Computed properties of CrPb2 (P6222)

CrPb2 was built from CrSi2 (P6222) by replacing Si by Pb.

Method
VASP relaxed the cell in PBEsol, with PBE PAW potentials (Cr_pv, Pb_d), a 520 eV cutoff, Gaussian smearing of 0.1 eV. That geometry also served for r2SCAN (VASP) and the hybrid HSEsol (VASP). A copy was also relaxed with the machine-learned potential SevenNet-l3i5.

Computing times, on virtual CPUs of a shared server
Method | k-points | One run
PBEsol (VASP) | 7×7×4 | 3 min on 8 CPUs
r2SCAN (VASP) | 7×7×4 | 7.1 min on 8 CPUs
HSEsol (VASP) | 4×4×3 | 15 min on 8 CPUs
SevenNet-l3i5 | n/a | under 1 s on 1 CPU
One run is the wall time to compute the 9-atom cell from scratch, at fixed geometry with those k-points, plus any analysis of its bands, orbitals and charges, which differs between methods.

A machine-learned potential finds that this structure, once disturbed, distorts and gains at least 20 meV per atom. The density of states is a broadened average over interpolated bands, and can be 20% or more from the value at the Fermi level itself. The spins were started parallel, and another order may lie lower.

Structure
data_CrPb2
_symmetry_space_group_name_H-M 'P6222'
_symmetry_Int_Tables_number 180
_cell_length_a 5.542
_cell_length_b 5.542
_cell_length_c 8.305
_cell_angle_alpha 90
_cell_angle_beta 90
_cell_angle_gamma 120
loop_
_atom_site_label
_atom_site_fract_x
_atom_site_fract_y
_atom_site_fract_z
Pb1 0.3419 0.1709 0.1667
Cr1 0 0.5 0.1667

Properties
Property | Method and value
Formation energy (eV/atom) | PBEsol gives 0.590, SevenNet-l3i5 gives 0.468
Spin moment per atom (μB) | PBEsol gives 1.36, r2SCAN gives 1.42, HSEsol gives 1.54
Volume per atom (Å³) | PBEsol gives 24.55, SevenNet-l3i5 gives 25.96
Density of states at E_F (states/eV per atom) | PBEsol gives 0.62, r2SCAN gives 0.50

It has no band gap in PBEsol, and the states at the Fermi level are mainly Cr d and Pb p.

Stability
At 0 K, SevenNet-l3i5 finds it unstable against strain. In PBEsol it is unstable against its elements.